Relaxed structures: PdCoOS

In PdCoOS, one O atom in 7 was replaced by N or F. All runs used one cell of 28 atoms, in which the atoms and the lattice relaxed.

N substituting for O in PdCoOS (R3m), 1 in 7, relaxed in PBEsol (VASP):
{"group": "R3", "cell": {"a": 7.958, "c": 19.122}, "sites": [["Co", "3a", 0, 0, 0.0659], ["Co", "9b", 0.0463, 0.2282, 0.7299], ["Co", "9b", 0.1439, 0.715, 0.0663], ["N", "3a", 0, 0, 0.6817], ["O", "9b", 0.0486, 0.2383, 0.3478], ["O", "9b", 0.1418, 0.7128, 0.6808], ["Pd", "3a", 0, 0, 0.5814], ["Pd", "9b", 0.0503, 0.2368, 0.244], ["Pd", "9b", 0.1421, 0.7129, 0.5773], ["S", "3a", 0, 0, 0.4621], ["S", "9b", 0.0472, 0.2377, 0.1283], ["S", "9b", 0.1419, 0.7149, 0.462]]}

F substituting for O in PdCoOS (R3m), 1 in 7, relaxed in PBEsol (VASP):
{"group": "R3", "cell": {"a": 7.984, "c": 19.196}, "sites": [["Co", "3a", 0, 0, 0.3602], ["Co", "9b", 0.0492, 0.8079, 0.0289], ["Co", "9b", 0.136, 0.4208, 0.3602], ["F", "3a", 0, 0, 0.7528], ["O", "9b", 0.0508, 0.8124, 0.4137], ["O", "9b", 0.1412, 0.426, 0.7476], ["Pd", "3a", 0, 0, 0.8592], ["Pd", "9b", 0.0492, 0.8108, 0.5179], ["Pd", "9b", 0.139, 0.425, 0.8512], ["S", "3a", 0, 0, 0.9712], ["S", "9b", 0.047, 0.8093, 0.6335], ["S", "9b", 0.1453, 0.4282, 0.9658]]}
